Relaxed structures: RbMgTlF4

Biaxial strain was applied to RbMgTlF4 in the (001) plane. Positive strain is tensile. The atoms and the rest of the lattice relaxed, so that the only stress is the imposed one.

RbMgTlF4 (I4mm), relaxed in r2SCAN+D4 (our DFT code):
{"group": "I4mm", "cell": {"a": 4.021, "c": 13.985}, "sites": [["F", "2a", 0, 0, 0.2106], ["F", "2a", 0, 0, 0.4935], ["F", "4b", 0, 0.5, 0.3511], ["Mg", "2a", 0, 0, 0.3529], ["Rb", "2a", 0, 0, 0.0059], ["Tl", "2a", 0, 0, 0.7062]]}

RbMgTlF4 (I4mm), -2.4% biaxial strain in the (001) plane, relaxed in r2SCAN (our DFT code):
{"group": "I4mm", "cell": {"a": 3.934, "c": 14.357}, "sites": [["F", "2a", 0, 0, 0.2125], ["F", "2a", 0, 0, 0.4912], ["F", "4b", 0, 0.5, 0.3507], ["Mg", "2a", 0, 0, 0.3532], ["Rb", "2a", 0, 0, 0.007], ["Tl", "2a", 0, 0, 0.7061]]}

RbMgTlF4 (I4mm), -2.4% biaxial strain in the (001) plane, relaxed in PBEsol (our DFT code):
{"group": "I4mm", "cell": {"a": 3.938, "c": 14.24}, "sites": [["F", "2a", 0, 0, 0.2102], ["F", "2a", 0, 0, 0.4933], ["F", "4b", 0, 0.5, 0.3511], ["Mg", "2a", 0, 0, 0.353], ["Rb", "2a", 0, 0, 0.0064], ["Tl", "2a", 0, 0, 0.7063]]}

RbMgTlF4 (I4mm), -2.4% biaxial strain in the (001) plane, relaxed in LDA (VASP):
{"group": "I4mm", "cell": {"a": 3.853, "c": 13.838}, "sites": [["F", "2a", 0, 0, 0.2089], ["F", "2a", 0, 0, 0.4957], ["F", "4b", 0, 0.5, 0.3517], ["Mg", "2a", 0, 0, 0.3533], ["Rb", "2a", 0, 0, 0.0069], ["Tl", "2a", 0, 0, 0.7032]]}

RbMgTlF4 (I4mm), -2.4% biaxial strain in the (001) plane, relaxed in r2SCAN+D4 (our DFT code):
{"group": "I4mm", "cell": {"a": 3.925, "c": 14.281}, "sites": [["F", "2a", 0, 0, 0.2119], ["F", "2a", 0, 0, 0.4919], ["F", "4b", 0, 0.5, 0.3509], ["Mg", "2a", 0, 0, 0.3533], ["Rb", "2a", 0, 0, 0.0072], ["Tl", "2a", 0, 0, 0.7053]]}

RbMgTlF4 (I4mm), -1.2% biaxial strain in the (001) plane, relaxed in r2SCAN (our DFT code):
{"group": "I4mm", "cell": {"a": 3.982, "c": 14.196}, "sites": [["F", "2a", 0, 0, 0.2117], ["F", "2a", 0, 0, 0.492], ["F", "4b", 0, 0.5, 0.3509], ["Mg", "2a", 0, 0, 0.353], ["Rb", "2a", 0, 0, 0.0064], ["Tl", "2a", 0, 0, 0.7065]]}

RbMgTlF4 (I4mm), -1.2% biaxial strain in the (001) plane, relaxed in PBEsol (our DFT code):
{"group": "I4mm", "cell": {"a": 3.986, "c": 14.079}, "sites": [["F", "2a", 0, 0, 0.2096], ["F", "2a", 0, 0, 0.4941], ["F", "4b", 0, 0.5, 0.3512], ["Mg", "2a", 0, 0, 0.3528], ["Rb", "2a", 0, 0, 0.0058], ["Tl", "2a", 0, 0, 0.7067]]}

RbMgTlF4 (I4mm), -1.2% biaxial strain in the (001) plane, relaxed in LDA (VASP):
{"group": "I4mm", "cell": {"a": 3.9, "c": 13.696}, "sites": [["F", "2a", 0, 0, 0.2082], ["F", "2a", 0, 0, 0.4965], ["F", "4b", 0, 0.5, 0.3519], ["Mg", "2a", 0, 0, 0.3531], ["Rb", "2a", 0, 0, 0.0062], ["Tl", "2a", 0, 0, 0.7038]]}

RbMgTlF4 (I4mm), -1.2% biaxial strain in the (001) plane, relaxed in r2SCAN+D4 (our DFT code):
{"group": "I4mm", "cell": {"a": 3.973, "c": 14.127}, "sites": [["F", "2a", 0, 0, 0.2112], ["F", "2a", 0, 0, 0.4928], ["F", "4b", 0, 0.5, 0.351], ["Mg", "2a", 0, 0, 0.3531], ["Rb", "2a", 0, 0, 0.0066], ["Tl", "2a", 0, 0, 0.7057]]}

RbMgTlF4 (I4mm), +1.2% biaxial strain in the (001) plane, relaxed in r2SCAN (our DFT code):
{"group": "I4mm", "cell": {"a": 4.079, "c": 13.91}, "sites": [["F", "2a", 0, 0, 0.2104], ["F", "2a", 0, 0, 0.4935], ["F", "4b", 0, 0.5, 0.3511], ["Mg", "2a", 0, 0, 0.3527], ["Rb", "2a", 0, 0, 0.0051], ["Tl", "2a", 0, 0, 0.7075]]}

RbMgTlF4 (I4mm), +1.2% biaxial strain in the (001) plane, relaxed in PBEsol (our DFT code):
{"group": "I4mm", "cell": {"a": 4.083, "c": 13.793}, "sites": [["F", "2a", 0, 0, 0.2084], ["F", "2a", 0, 0, 0.4955], ["F", "4b", 0, 0.5, 0.3514], ["Mg", "2a", 0, 0, 0.3525], ["Rb", "2a", 0, 0, 0.0045], ["Tl", "2a", 0, 0, 0.7078]]}

RbMgTlF4 (I4mm), +1.2% biaxial strain in the (001) plane, relaxed in LDA (VASP):
{"group": "I4mm", "cell": {"a": 3.995, "c": 13.438}, "sites": [["F", "2a", 0, 0, 0.2071], ["F", "2a", 0, 0, 0.4978], ["F", "4b", 0, 0.5, 0.3521], ["Mg", "2a", 0, 0, 0.3528], ["Rb", "2a", 0, 0, 0.0046], ["Tl", "2a", 0, 0, 0.705]]}

RbMgTlF4 (I4mm), +1.2% biaxial strain in the (001) plane, relaxed in r2SCAN+D4 (our DFT code):
{"group": "I4mm", "cell": {"a": 4.07, "c": 13.85}, "sites": [["F", "2a", 0, 0, 0.21], ["F", "2a", 0, 0, 0.4942], ["F", "4b", 0, 0.5, 0.3512], ["Mg", "2a", 0, 0, 0.3527], ["Rb", "2a", 0, 0, 0.0052], ["Tl", "2a", 0, 0, 0.7068]]}

RbMgTlF4 (I4mm), +2.4% biaxial strain in the (001) plane, relaxed in r2SCAN (our DFT code) (doubtful: two programs disagree under PBEsol):
{"group": "I4mm", "cell": {"a": 4.127, "c": 13.781}, "sites": [["F", "2a", 0, 0, 0.2099], ["F", "2a", 0, 0, 0.4942], ["F", "4b", 0, 0.5, 0.3511], ["Mg", "2a", 0, 0, 0.3526], ["Rb", "2a", 0, 0, 0.0044], ["Tl", "2a", 0, 0, 0.7081]]}

RbMgTlF4 (I4mm), +2.4% biaxial strain in the (001) plane, relaxed in PBEsol (our DFT code) (doubtful: two programs disagree under PBEsol):
{"group": "I4mm", "cell": {"a": 4.131, "c": 13.661}, "sites": [["F", "2a", 0, 0, 0.2079], ["F", "2a", 0, 0, 0.4962], ["F", "4b", 0, 0.5, 0.3514], ["Mg", "2a", 0, 0, 0.3524], ["Rb", "2a", 0, 0, 0.0038], ["Tl", "2a", 0, 0, 0.7083]]}

RbMgTlF4 (I4mm), +2.4% biaxial strain in the (001) plane, relaxed in LDA (VASP):
{"group": "I4mm", "cell": {"a": 4.042, "c": 13.32}, "sites": [["F", "2a", 0, 0, 0.2066], ["F", "2a", 0, 0, 0.4984], ["F", "4b", 0, 0.5, 0.3521], ["Mg", "2a", 0, 0, 0.3527], ["Rb", "2a", 0, 0, 0.0038], ["Tl", "2a", 0, 0, 0.7057]]}

RbMgTlF4 (I4mm), +2.4% biaxial strain in the (001) plane, relaxed in r2SCAN+D4 (our DFT code):
{"group": "I4mm", "cell": {"a": 4.118, "c": 13.724}, "sites": [["F", "2a", 0, 0, 0.2095], ["F", "2a", 0, 0, 0.4948], ["F", "4b", 0, 0.5, 0.3513], ["Mg", "2a", 0, 0, 0.3526], ["Rb", "2a", 0, 0, 0.0045], ["Tl", "2a", 0, 0, 0.7073]]}

RbMgTlF4 (I4mm), +2.4% biaxial strain in the (001) plane, other dimensions held, relaxed in r2SCAN (our DFT code):
{"group": "I4mm", "cell": {"a": 4.127, "c": 14.05}, "sites": [["F", "2a", 0, 0, 0.2117], ["F", "2a", 0, 0, 0.4916], ["F", "4b", 0, 0.5, 0.3506], ["Mg", "2a", 0, 0, 0.3524], ["Rb", "2a", 0, 0, 0.0044], ["Tl", "2a", 0, 0, 0.7102]]}

RbMgTlF4 (I4mm), +2.4% biaxial strain in the (001) plane, other dimensions held, relaxed in PBEsol (our DFT code):
{"group": "I4mm", "cell": {"a": 4.131, "c": 13.931}, "sites": [["F", "2a", 0, 0, 0.2097], ["F", "2a", 0, 0, 0.4934], ["F", "4b", 0, 0.5, 0.3508], ["Mg", "2a", 0, 0, 0.3522], ["Rb", "2a", 0, 0, 0.004], ["Tl", "2a", 0, 0, 0.7106]]}

RbMgTlF4 (I4mm), +2.4% biaxial strain in the (001) plane, other dimensions held, relaxed in LDA (VASP):
{"group": "I4mm", "cell": {"a": 4.042, "c": 13.563}, "sites": [["F", "2a", 0, 0, 0.2082], ["F", "2a", 0, 0, 0.4961], ["F", "4b", 0, 0.5, 0.3516], ["Mg", "2a", 0, 0, 0.3526], ["Rb", "2a", 0, 0, 0.0041], ["Tl", "2a", 0, 0, 0.7072]]}

RbMgTlF4 (I4mm), +2.4% biaxial strain in the (001) plane, other dimensions held, relaxed in r2SCAN+D4 (our DFT code):
{"group": "I4mm", "cell": {"a": 4.118, "c": 13.984}, "sites": [["F", "2a", 0, 0, 0.2112], ["F", "2a", 0, 0, 0.4924], ["F", "4b", 0, 0.5, 0.3508], ["Mg", "2a", 0, 0, 0.3525], ["Rb", "2a", 0, 0, 0.0045], ["Tl", "2a", 0, 0, 0.7093]]}
